Relaxed structures: ZnSnO3

Films of ZnSnO3 with (100) faces were cut to different thicknesses. Each has the bulk's composition, and bare surfaces. Indices refer to the conventional cell of the ordered crystal (C2/m). The in-plane lattice was held at the bulk's, and all atoms relaxed.

The (100) surface of ZnSnO3 (C2/m), 18.9 Å film, relaxed in PBE (Quantum ESPRESSO):
30
Lattice="3.2721 0 0 0 6.1702 0 0 0 30.0461" pbc="T T F"
O 1.636 4.45 6.532
O 1.636 1.818 6.553
Sn 0 3.138 6.885
Zn 1.636 0.045 7.549
O 0 0.015 8.623
O 0 3.151 8.866
Zn 1.636 3.16 9.879
Sn 0 0.176 10.631
O 1.636 1.426 10.836
O 1.636 4.891 10.928
O 0 6.08 12.802
O 0 3.349 12.918
Sn 1.636 4.621 13.083
Zn 0 1.623 13.934
O 1.636 1.607 14.971
O 1.636 4.802 15.075
Zn 0 4.786 16.113
Sn 1.636 1.787 16.963
O 0 3.06 17.128
O 0 0.328 17.244
O 1.636 1.518 19.118
O 1.636 4.982 19.21
Sn 0 0.062 19.415
Zn 1.636 3.248 20.167
O 0 3.258 21.18
O 0 0.224 21.423
Zn 1.636 0.193 22.497
Sn 0 3.27 23.161
O 1.636 1.958 23.514
O 1.636 4.59 23.493
